Relaxed structures: RbK2TeH

In RbK2TeH, one Te atom in 8 was replaced by Se or Bi. All runs used one cell of 40 atoms, in which the atoms and the lattice relaxed.

RbK2TeH (P4/mmm), relaxed in r2SCAN+D3(BJ) (our DFT code):
{"group": "P4/mmm", "cell": {"a": 5.35, "c": 5.442}, "sites": [["H", "1b", 0, 0, 0.5], ["K", "2e", 0, 0.5, 0.5], ["Rb", "1a", 0, 0, 0], ["Te", "1c", 0.5, 0.5, 0]]}

Se substituting for Te in RbK2TeH (P4/mmm), 1 in 8, relaxed in r2SCAN (our DFT code) (doubtful: the cells may differ in a second way, such as a distortion that only some of them made, so their differences needn't come from the stated change):
{"group": "Fmm2", "cell": {"a": 21.546, "b": 21.575, "c": 11.041}, "sites": [["H", "16e", 0.1241, 0.1244, 0.0009], ["H", "16e", 0.1242, 0.1244, 0.5004], ["K", "8c", 0, 0.1371, 0.5081], ["K", "8c", 0, 0.1376, 0.9926], ["K", "8d", 0.1084, 0, 0.0193], ["K", "8d", 0.1088, 0, 0.4825], ["K", "16e", 0.1368, 0.25, 0.5007], ["K", "16e", 0.2499, 0.1126, 0.0005], ["Rb", "16e", 0.1207, 0.1255, 0.2507], ["Rb", "16e", 0.1278, 0.1211, 0.7506], ["Se", "4a", 0, 0, 0.2513], ["Te", "4a", 0, 0, 0.7508], ["Te", "8b", 0.25, 0.25, 0.2507], ["Te", "8c", 0, 0.2495, 0.7503], ["Te", "8d", 0.2443, 0, 0.2504]]}

Se substituting for Te in RbK2TeH (P4/mmm), 1 in 8, relaxed in PBEsol (our DFT code) (doubtful: the cells may differ in a second way, such as a distortion that only some of them made, so their differences needn't come from the stated change):
{"group": "Fmm2", "cell": {"a": 21.304, "b": 21.339, "c": 10.959}, "sites": [["H", "16e", 0.1241, 0.1244, 0.2495], ["H", "16e", 0.1243, 0.1244, 0.7498], ["K", "8c", 0, 0.1396, 0.7423], ["K", "8c", 0, 0.1401, 0.2581], ["K", "8d", 0.1059, 0, 0.2302], ["K", "8d", 0.1065, 0, 0.7681], ["K", "16e", 0.1392, 0.25, 0.7493], ["K", "16e", 0.2499, 0.1102, 0.2499], ["Rb", "16e", 0.1208, 0.1259, 0.9996], ["Rb", "16e", 0.1278, 0.1208, 0.4996], ["Se", "4a", 0, 0, 0.9986], ["Te", "4a", 0, 0, 0.4993], ["Te", "8b", 0.25, 0.25, 0.4993], ["Te", "8c", 0, 0.2497, 0.5002], ["Te", "8d", 0.2437, 0, 0.0001]]}

Se substituting for Te in RbK2TeH (P4/mmm), 1 in 8, relaxed in r2SCAN+D3(BJ) (our DFT code) (doubtful: the cells may differ in a second way, such as a distortion that only some of them made, so their differences needn't come from the stated change):
{"group": "Fmm2", "cell": {"a": 21.297, "b": 21.323, "c": 10.876}, "sites": [["H", "16e", 0.1243, 0.1245, 0.0009], ["H", "16e", 0.1244, 0.1245, 0.5003], ["K", "8c", 0, 0.1324, 0.9957], ["K", "8c", 0, 0.1325, 0.5057], ["K", "8d", 0.1138, 0, 0.0141], ["K", "8d", 0.1138, 0, 0.487], ["K", "16e", 0.1323, 0.25, 0.0006], ["K", "16e", 0.25, 0.1174, 0.5007], ["Rb", "16e", 0.1209, 0.1243, 0.2506], ["Rb", "16e", 0.1272, 0.1225, 0.7506], ["Se", "4a", 0, 0, 0.2506], ["Te", "4a", 0, 0, 0.7506], ["Te", "8b", 0.25, 0.25, 0.2506], ["Te", "8c", 0, 0.2493, 0.7508], ["Te", "8d", 0.2467, 0, 0.2506]]}

Se substituting for Te in RbK2TeH (P4/mmm), 1 in 8, relaxed in HSE06 (VASP) (doubtful: the cells may differ in a second way, such as a distortion that only some of them made, so their differences needn't come from the stated change):
{"group": "Fmm2", "cell": {"a": 21.638, "b": 21.677, "c": 11.127}, "sites": [["H", "16e", 0.124, 0.1244, 0.5007], ["H", "16e", 0.1242, 0.1244, 0.0004], ["K", "8c", 0, 0.1412, 0.0085], ["K", "8c", 0, 0.1415, 0.4916], ["K", "8d", 0.1044, 0, 0.5215], ["K", "8d", 0.1049, 0, 0.9806], ["K", "16e", 0.1406, 0.25, 0.0011], ["K", "16e", 0.2499, 0.1086, 0.5002], ["Rb", "16e", 0.1209, 0.1262, 0.7506], ["Rb", "16e", 0.1279, 0.1205, 0.2506], ["Se", "4a", 0, 0, 0.7515], ["Te", "4a", 0, 0, 0.251], ["Te", "8b", 0.25, 0.25, 0.2511], ["Te", "8c", 0, 0.2499, 0.2499], ["Te", "8d", 0.2429, 0, 0.7501]]}

Bi substituting for Te in RbK2TeH (P4/mmm), 1 in 8, spin-polarized, relaxed in r2SCAN (our DFT code):
{"group": "I4/mmm", "cell": {"a": 15.325, "c": 11.089}, "sites": [["Bi", "2a", 0, 0, 0], ["H", "16n", 0, 0.2511, 0.2507], ["K", "16k", 0.1251, 0.3749, 0.25], ["K", "16m", 0.1254, 0.1254, 0.2556], ["Rb", "8i", 0, 0.2525, 0], ["Rb", "8j", 0, 0.2513, 0.5], ["Te", "2b", 0, 0, 0.5], ["Te", "4c", 0, 0.5, 0], ["Te", "8h", 0.2498, 0.2498, 0]]}

Bi substituting for Te in RbK2TeH (P4/mmm), 1 in 8, spin-polarized, relaxed in PBEsol (our DFT code):
{"group": "I4/mmm", "cell": {"a": 15.142, "c": 10.978}, "sites": [["Bi", "2a", 0, 0, 0], ["H", "16n", 0, 0.2512, 0.2507], ["K", "16k", 0.1251, 0.3749, 0.25], ["K", "16m", 0.1253, 0.1253, 0.2551], ["Rb", "8i", 0, 0.2525, 0], ["Rb", "8j", 0, 0.251, 0.5], ["Te", "2b", 0, 0, 0.5], ["Te", "4c", 0, 0.5, 0], ["Te", "8h", 0.2498, 0.2498, 0]]}

Bi substituting for Te in RbK2TeH (P4/mmm), 1 in 8, spin-polarized, relaxed in r2SCAN+D3(BJ) (our DFT code):
{"group": "I4/mmm", "cell": {"a": 15.159, "c": 10.966}, "sites": [["Bi", "2a", 0, 0, 0], ["H", "16n", 0, 0.251, 0.2507], ["K", "16k", 0.1251, 0.3749, 0.25], ["K", "16m", 0.1255, 0.1255, 0.2554], ["Rb", "8i", 0, 0.2525, 0], ["Rb", "8j", 0, 0.2511, 0.5], ["Te", "2b", 0, 0, 0.5], ["Te", "4c", 0, 0.5, 0], ["Te", "8h", 0.2497, 0.2497, 0]]}
